Relaxed structures: SrCaRu2O6

A uniaxial stress strained SrCaRu2O6 along [100]. Positive strain is tensile. Indices refer to the conventional cell of the ordered crystal (Imm2). The atoms and the rest of the lattice relaxed, so that the only stress is the imposed one.

SrCaRu2O6 (Imm2), -1% uniaxial strain along [100], spin-polarized, relaxed in PBEsol (VASP):
{"group": "Imm2", "cell": {"a": 5.405, "b": 7.707, "c": 5.558}, "sites": [["Ca", "2a", 0, 0, 0.0154], ["O", "2a", 0, 0, 0.5962], ["O", "2b", 0, 0.5, 0.427], ["O", "8e", 0.2421, 0.2025, 0.2415], ["Ru", "4d", 0, 0.25, 0.5], ["Sr", "2b", 0, 0.5, 0.9955]]}

SrCaRu2O6 (Imm2), +1% uniaxial strain along [100], spin-polarized, relaxed in PBEsol (VASP):
{"group": "Imm2", "cell": {"a": 5.514, "b": 7.685, "c": 5.508}, "sites": [["Ca", "2a", 0, 0, 0.018], ["O", "2a", 0, 0, 0.596], ["O", "2b", 0, 0.5, 0.4286], ["O", "8e", 0.2412, 0.2029, 0.2409], ["Ru", "4d", 0, 0.2499, 0.5003], ["Sr", "2b", 0, 0.5, 0.9932]]}

SrCaRu2O6 (Imm2), +2% uniaxial strain along [100], spin-polarized, relaxed in PBEsol (VASP):
{"group": "Imm2", "cell": {"a": 5.569, "b": 7.673, "c": 5.483}, "sites": [["Ca", "2a", 0, 0, 0.0194], ["O", "2a", 0, 0, 0.596], ["O", "2b", 0, 0.5, 0.4295], ["O", "8e", 0.2407, 0.2031, 0.2406], ["Ru", "4d", 0, 0.2499, 0.5004], ["Sr", "2b", 0, 0.5, 0.992]]}

SrCaRu2O6 (Imm2), +2% uniaxial strain along [100], other dimensions held, spin-polarized, relaxed in PBEsol (VASP):
{"group": "Imm2", "cell": {"a": 5.569, "b": 7.696, "c": 5.533}, "sites": [["Ca", "2a", 0, 0, 0.019], ["O", "2a", 0, 0, 0.5955], ["O", "2b", 0, 0.5, 0.4291], ["O", "8e", 0.2409, 0.2033, 0.2407], ["Ru", "4d", 0, 0.2499, 0.5005], ["Sr", "2b", 0, 0.5, 0.9928]]}
